Relaxed structures: MgY2S4

One point defect at a time was put into MgY2S4: S interstitial; F interstitial. The perfect cell has 42 atoms. Its lattice was held, and the atoms relaxed.

MgY2S4 (Cmc21), relaxed in r2SCAN:
{"group": "Cmc2_1", "cell": {"a": 3.784, "b": 12.483, "c": 12.85}, "sites": [["Mg", "4a", 0, 0.3751, 0.6615], ["S", "4a", 0, 0.013, 0.7106], ["S", "4a", 0, 0.2604, 0.1112], ["S", "4a", 0, 0.2901, 0.8505], ["S", "4a", 0, 0.4633, 0.4831], ["Y", "4a", 0, 0.1184, 0.5008], ["Y", "4a", 0, 0.3612, 0.2981]]}

MgY2S4 (Cmc21), relaxed in r2SCAN+D3(BJ)-ATM:
{"group": "Cmc2_1", "cell": {"a": 3.769, "b": 12.417, "c": 12.801}, "sites": [["Mg", "4a", 0, 0.3748, 0.6618], ["S", "4a", 0, 0.0124, 0.7109], ["S", "4a", 0, 0.2603, 0.1109], ["S", "4a", 0, 0.2905, 0.8505], ["S", "4a", 0, 0.4625, 0.4834], ["Y", "4a", 0, 0.1182, 0.5004], ["Y", "4a", 0, 0.3613, 0.298]]}

A neutral S interstitial in MgY2S4 (Cmc21), 42-atom cell, relaxed in r2SCAN:
43
Lattice="5.6753 -6.2413 0 -5.6753 -6.2413 0 0 0 -12.8504" pbc="T T T"
Y 0.045 -10.938 -12.789
Y -1.812 -4.782 -12.837
S 0.113 -6.722 -12.706
S 3.853 -6.664 -12.606
S -3.727 -6.648 -12.623
S 0.039 -3.425 -11.227
S -1.893 -9.823 -10.922
S 1.809 -9.78 -10.863
Y -3.88 -8.013 -10.355
Y 3.734 -7.953 -10.225
Y -0.063 -7.832 -10.223
S -1.17 -5.348 -9.998
S -0.021 -0.15 -9.112
S 1.951 -6.383 -9.04
S -2.204 -6.754 -8.813
Mg 3.828 -4.643 -8.504
Mg -3.885 -4.623 -8.431
Mg 0.232 -4.576 -8.197
S -0.005 -9.172 -7.806
S -1.854 -2.967 -7.805
S 1.937 -2.906 -7.814
Y 1.945 -7.727 -6.401
Y 0.003 -1.403 -6.394
Y -1.866 -7.754 -6.189
S 3.789 -5.729 -6.185
S -3.771 -5.755 -6.132
S 0.006 -5.829 -6.139
S 0.068 -8.879 -4.45
S -1.845 -2.598 -4.478
S 1.935 -2.632 -4.457
Y -3.718 -4.501 -3.767
Y 0.047 -4.5 -3.815
Y 3.85 -4.535 -3.783
S 0.062 -12.315 -2.673
S -1.83 -6.112 -2.735
S 1.952 -6.087 -2.723
Mg -3.735 -7.789 -2.051
Mg 0.083 -7.814 -2.081
Mg 3.846 -7.793 -2.033
S 0.053 -3.239 -1.485
S -1.832 -9.47 -1.416
S 1.974 -9.487 -1.378
Y 1.96 -4.761 -0.07

A neutral S interstitial in MgY2S4 (Cmc21), 42-atom cell, relaxed in PBEsol:
43
Lattice="5.6241 -6.1765 0 -5.6241 -6.1765 0 0 0 -12.7098" pbc="T T T"
Y -1.809 -4.725 -12.689
Y 0.037 -10.82 -12.648
S 0.104 -6.652 -12.564
S -3.703 -6.582 -12.493
S 3.819 -6.603 -12.47
S 0.032 -3.41 -11.094
S -1.877 -9.725 -10.823
S 1.795 -9.677 -10.766
Y -3.847 -7.927 -10.248
Y 3.697 -7.864 -10.111
Y -0.072 -7.743 -10.112
S -1.182 -5.277 -9.896
S -0.013 -0.155 -9.003
S 1.927 -6.314 -8.937
S -2.178 -6.728 -8.699
Mg -3.822 -4.568 -8.362
Mg 3.801 -4.581 -8.419
Mg 0.239 -4.506 -8.122
S 0.004 -9.068 -7.714
S -1.826 -2.926 -7.712
S 1.944 -2.851 -7.714
Y 1.928 -7.652 -6.324
Y 0.011 -1.39 -6.311
Y -1.84 -7.67 -6.1
S 0.012 -5.764 -6.073
S -3.723 -5.688 -6.076
S 3.755 -5.666 -6.124
S 0.073 -8.794 -4.415
S -1.829 -2.57 -4.44
S 1.908 -2.605 -4.416
Y 0.043 -4.457 -3.77
Y -3.683 -4.46 -3.728
Y 3.812 -4.491 -3.744
S -1.815 -6.054 -2.702
S 1.93 -6.021 -2.684
S 0.058 -12.183 -2.636
Mg 0.079 -7.743 -2.066
Mg -3.706 -7.72 -2.035
Mg 3.806 -7.719 -2.02
S -1.821 -9.376 -1.395
S 1.95 -9.393 -1.356
S 0.045 -3.213 -1.447
Y 1.939 -4.711 -0.057

A neutral S interstitial in MgY2S4 (Cmc21), 42-atom cell, relaxed in r2SCAN+D3(BJ)-ATM:
43
Lattice="5.6538 -6.2085 0 -5.6538 -6.2085 0 0 0 -12.8012" pbc="T T T"
Y -1.809 -4.757 -12.786
Y 0.043 -10.884 -12.736
S 0.11 -6.696 -12.657
S -3.714 -6.622 -12.581
S 3.838 -6.64 -12.561
S 0.043 -3.41 -11.182
S -1.885 -9.776 -10.881
S 1.803 -9.733 -10.824
Y -3.863 -7.966 -10.314
Y 3.722 -7.911 -10.185
Y -0.063 -7.792 -10.182
S -1.171 -5.317 -9.964
S -0.019 -0.141 -9.08
S 1.943 -6.34 -9.011
S -2.195 -6.718 -8.771
Mg 3.814 -4.613 -8.473
Mg -3.864 -4.596 -8.402
Mg 0.233 -4.543 -8.177
S -0.002 -9.124 -7.771
S -1.845 -2.953 -7.772
S 1.935 -2.888 -7.777
Y 1.937 -7.685 -6.372
Y 0.005 -1.396 -6.362
Y -1.857 -7.707 -6.156
S 3.775 -5.69 -6.165
S 0.008 -5.787 -6.122
S -3.756 -5.714 -6.111
S -1.839 -2.581 -4.461
S 0.069 -8.83 -4.434
S 1.924 -2.615 -4.439
Y -3.704 -4.479 -3.752
Y 0.045 -4.48 -3.801
Y 3.833 -4.512 -3.769
S 0.06 -12.258 -2.667
S -1.824 -6.092 -2.732
S 1.943 -6.063 -2.716
Mg 0.081 -7.777 -2.074
Mg -3.723 -7.754 -2.046
Mg 3.83 -7.756 -2.029
S 0.05 -3.224 -1.474
S -1.827 -9.419 -1.407
S 1.965 -9.437 -1.369
Y 1.951 -4.738 -0.063

A neutral F interstitial in MgY2S4 (Cmc21), 42-atom cell, relaxed in r2SCAN:
43
Lattice="5.6753 -6.2413 0 -5.6753 -6.2413 0 0 0 -12.8504" pbc="T T T"
Y 1.892 -4.746 -12.76
S -3.784 -6.697 -12.684
S -0.043 -6.687 -12.582
S 3.827 -6.687 -12.582
S -1.872 -9.792 -10.952
S -0.02 -3.551 -10.952
S 1.892 -9.819 -10.937
Y -3.784 -7.909 -10.292
Y 0.007 -7.93 -10.237
Y 3.776 -7.93 -10.237
S -1.914 -6.327 -9.25
S 1.892 -6.293 -9.164
S 0.022 -0.086 -9.25
Mg -0.06 -4.603 -8.597
Mg 3.843 -4.603 -8.597
Mg -3.784 -4.638 -8.471
S 1.892 -2.979 -7.889
S 0.049 -9.147 -7.83
S -1.941 -2.906 -7.83
Y -1.915 -7.792 -6.391
Y 1.892 -7.389 -6.434
S -0.319 -5.695 -6.388
S 4.102 -5.695 -6.388
Y 0.024 -1.55 -6.391
S -3.784 -5.824 -6.226
F 1.892 -5.806 -4.835
S -0.035 -8.829 -4.482
S -1.857 -2.588 -4.482
S 1.892 -2.643 -4.481
Y 0.11 -4.688 -3.88
Y 3.674 -4.688 -3.88
Y -3.784 -4.457 -3.89
S 0.009 -12.322 -2.732
S -1.901 -6.08 -2.732
S 1.892 -6.074 -2.267
Mg -3.784 -7.821 -2.11
Mg -0.035 -7.827 -2.033
Mg 3.819 -7.827 -2.033
S -1.89 -9.534 -1.465
S -0.001 -3.293 -1.465
S 1.892 -9.508 -1.432
Y 0.008 -10.994 -0.012
Y -1.9 -4.753 -0.012

A neutral F interstitial in MgY2S4 (Cmc21), 42-atom cell, relaxed in PBEsol:
43
Lattice="5.6241 -6.1765 0 -5.6241 -6.1765 0 0 0 -12.7098" pbc="T T T"
Y 1.875 -4.683 -12.599
S -3.749 -6.629 -12.545
S -0.039 -6.615 -12.447
S 3.789 -6.615 -12.447
S -1.849 -9.686 -10.852
S -0.026 -3.509 -10.852
S 1.875 -9.728 -10.829
Y -3.749 -7.826 -10.179
Y 0.011 -7.849 -10.126
Y 3.738 -7.849 -10.126
S -1.893 -6.279 -9.122
S 1.875 -6.227 -9.063
S 0.018 -0.102 -9.122
Mg -0.058 -4.547 -8.513
Mg 3.807 -4.547 -8.513
Mg -3.749 -4.593 -8.385
S 1.875 -2.953 -7.801
S 0.057 -9.053 -7.734
S -1.932 -2.876 -7.734
Y 1.875 -7.329 -6.367
Y -1.899 -7.716 -6.328
S -0.325 -5.63 -6.318
S 4.075 -5.63 -6.318
Y 0.025 -1.539 -6.328
S -3.749 -5.767 -6.154
F 1.875 -5.76 -4.782
S -0.037 -8.737 -4.448
S -1.837 -2.56 -4.448
S 1.875 -2.613 -4.447
Y 0.108 -4.64 -3.838
Y 3.642 -4.64 -3.838
Y -3.749 -4.409 -3.847
S 0.013 -12.182 -2.684
S -1.887 -6.005 -2.684
S 1.875 -5.991 -2.23
Mg -3.749 -7.746 -2.094
Mg -0.037 -7.746 -2.021
Mg 3.786 -7.746 -2.021
S -1.877 -9.443 -1.445
S 1.875 -9.404 -1.409
S 0.002 -3.266 -1.445
Y 0.009 -10.873 -0.01
Y -1.883 -4.697 -0.01

A neutral F interstitial in MgY2S4 (Cmc21), 42-atom cell, relaxed in r2SCAN+D3(BJ)-ATM:
43
Lattice="5.6538 -6.2085 0 -5.6538 -6.2085 0 0 0 -12.8012" pbc="T T T"
Y 1.885 -4.72 -12.703
S -3.769 -6.673 -12.638
S -0.043 -6.661 -12.538
S 3.812 -6.661 -12.538
S 1.885 -9.772 -10.896
S -1.864 -9.743 -10.912
S -0.021 -3.534 -10.912
Y -3.769 -7.866 -10.252
Y 0.008 -7.886 -10.198
Y 3.761 -7.886 -10.198
S -1.905 -6.284 -9.219
S 0.021 -0.075 -9.219
S 1.885 -6.252 -9.134
Mg -0.057 -4.573 -8.566
Mg 3.827 -4.573 -8.566
Mg -3.769 -4.611 -8.443
S 1.885 -2.963 -7.856
S 0.05 -9.099 -7.797
S -1.935 -2.891 -7.797
Y -1.908 -7.748 -6.362
Y 1.885 -7.356 -6.409
S -0.317 -5.655 -6.365
S 4.086 -5.655 -6.365
Y 0.023 -1.539 -6.362
S -3.769 -5.786 -6.206
F 1.885 -5.782 -4.811
S -0.033 -8.779 -4.466
S -1.852 -2.571 -4.466
S 1.885 -2.626 -4.465
Y 0.107 -4.664 -3.864
Y 3.662 -4.664 -3.864
Y -3.769 -4.437 -3.875
S 0.01 -12.265 -2.723
S -1.894 -6.056 -2.723
S 1.885 -6.046 -2.255
Mg -3.769 -7.785 -2.104
Mg -0.034 -7.79 -2.029
Mg 3.804 -7.79 -2.029
S -1.883 -9.484 -1.456
S -0.002 -3.276 -1.456
S 1.885 -9.457 -1.423
Y 0.009 -10.938 -0.006
Y -1.893 -4.73 -0.006
